Computed properties of Mg3ZnSn2O8 (Pm)

Mg3ZnSn2O8 was modelled from Mg2SnO4 (Imma) by relaxing it anew from a structure of space group Pbam, then replacing 25% of the Mg by Zn in an ordered pattern.

Structure relaxed by PBE in a DFT program. Also run on that structure: r2SCAN. Relaxed separately: the machine-learned potential MACE-MPA-0.

Computing times, on virtual CPUs of a shared Intel Xeon (Granite Rapids) server
Method | k-points | One run
PBE | 5×3×8 | 2 min on 1 CPU
r2SCAN | 5×3×8 | 1.8 min on 1 CPU
MACE-MPA-0 | n/a | under 1 s on 1 CPU
One run is the wall time to compute the 14-atom cell from scratch, at fixed geometry with those k-points, plus any analysis of its bands, orbitals and charges, which differs between methods.

Property | Method and value
Band gap (eV) | PBE gives 2.29, r2SCAN gives 2.90
Formation energy (eV/atom) | PBE gives −2.015, MACE-MPA-0 gives −2.193
Volume per atom (Å³) | PBE gives 11.59, MACE-MPA-0 gives 11.61
Harmonic-mean electron mass (m_e) | PBE gives 0.271, r2SCAN gives 0.293

In PBE the gap is direct; the valence edge is mainly O p.

At 0 K, MACE-MPA-0 finds it unstable, with imaginary vibration at the zone centre (down to 31i cm⁻¹). Its PBE energy of mixing from Mg2SnO4 and Zn2SnO4 in the Pbam structure is +8 meV/atom.

data_Mg3ZnSn2O8
_symmetry_space_group_name_H-M 'Pm'
_symmetry_Int_Tables_number 6
_cell_length_a 5.206
_cell_length_b 3.131
_cell_length_c 9.952
_cell_angle_alpha 90
_cell_angle_beta 90.25
_cell_angle_gamma 90
loop_
_atom_site_label
_atom_site_fract_x
_atom_site_fract_y
_atom_site_fract_z
O1 0.7751 0 0.8257
O2 0.7927 0.5 0.0886
O3 0.7045 0.5 0.5915
O4 0.724 0 0.3278
O5 0.2731 0 0.6733
O6 0.2968 0.5 0.4075
O7 0.2045 0.5 0.9074
O8 0.2373 0 0.1675
Zn1 0.9762 0.5 0.2965
Mg1 0.5192 0.5 0.791
Mg2 0.4786 0.5 0.2077
Mg3 0.0178 0.5 0.7129
Sn1 0.0015 0 0.0007
Sn2 0.4987 0 0.5019